Relaxed structures: Li2Co3NbO8

A uniaxial stress strained Li2Co3NbO8 along [11-20]. Positive strain is tensile. Indices refer to the conventional cell of the ordered crystal (P63mc). The atoms and the rest of the lattice relaxed, so that the only stress is the imposed one.

Li2Co3NbO8 (P63mc), -1.2% uniaxial strain along [11-20], relaxed in PBE (VASP):
{"group": "Cmc2_1", "cell": {"a": 5.694, "b": 10.022, "c": 9.372}, "sites": [["Co", "4a", 0, 0.1701, 0.2839], ["Co", "8b", 0.2463, 0.416, 0.284], ["Li", "4a", 0, 0.0006, 0.5032], ["Li", "4a", 0, 0.3349, 0.603], ["Nb", "4a", 0, 0.3315, 0.0042], ["O", "4a", 0, 0.0015, 0.1918], ["O", "4a", 0, 0.1641, 0.9027], ["O", "4a", 0, 0.3332, 0.3869], ["O", "4a", 0, 0.4806, 0.165], ["O", "8b", 0.2237, 0.2606, 0.166], ["O", "8b", 0.2482, 0.0827, 0.4009]]}

Li2Co3NbO8 (P63mc), +1.2% uniaxial strain along [11-20], relaxed in PBE (VASP):
{"group": "Cmc2_1", "cell": {"a": 5.832, "b": 9.943, "c": 9.311}, "sites": [["Co", "4a", 0, 0.1688, 0.7842], ["Co", "8b", 0.2455, 0.4147, 0.7841], ["Li", "4a", 0, 0.0006, 0.5025], ["Li", "4a", 0, 0.3316, 0.1044], ["Nb", "4a", 0, 0.3352, 0.5032], ["O", "4a", 0, 0.0013, 0.1925], ["O", "4a", 0, 0.1661, 0.4002], ["O", "4a", 0, 0.3336, 0.8868], ["O", "4a", 0, 0.4812, 0.6663], ["O", "8b", 0.2189, 0.2587, 0.6652], ["O", "8b", 0.2471, 0.0825, 0.9019]]}

Li2Co3NbO8 (P63mc), +2.4% uniaxial strain along [11-20], relaxed in PBE (VASP):
{"group": "Cmc2_1", "cell": {"a": 5.902, "b": 9.904, "c": 9.282}, "sites": [["Co", "4a", 0, 0.1684, 0.7844], ["Co", "8b", 0.245, 0.4142, 0.7841], ["Li", "4a", 0, 0.0013, 0.5022], ["Li", "4a", 0, 0.3298, 0.105], ["Nb", "4a", 0, 0.337, 0.5027], ["O", "4a", 0, 0.0025, 0.1929], ["O", "4a", 0, 0.1672, 0.399], ["O", "4a", 0, 0.3339, 0.8867], ["O", "4a", 0, 0.4817, 0.667], ["O", "8b", 0.2165, 0.2579, 0.6648], ["O", "8b", 0.2465, 0.0824, 0.9025]]}

Li2Co3NbO8 (P63mc), +2.4% uniaxial strain along [11-20], other dimensions held, relaxed in PBE (VASP):
{"group": "Cmc2_1", "cell": {"a": 5.902, "b": 9.982, "c": 9.344}, "sites": [["Co", "4a", 0, 0.169, 0.784], ["Co", "8b", 0.2447, 0.4144, 0.7838], ["Li", "4a", 0, 0.0007, 0.5027], ["Li", "4a", 0, 0.3309, 0.1052], ["Nb", "4a", 0, 0.3358, 0.5021], ["O", "4a", 0, 0.0017, 0.1936], ["O", "4a", 0, 0.1669, 0.4], ["O", "4a", 0, 0.3338, 0.8855], ["O", "4a", 0, 0.4805, 0.6666], ["O", "8b", 0.2165, 0.2588, 0.6652], ["O", "8b", 0.2478, 0.0827, 0.9024]]}
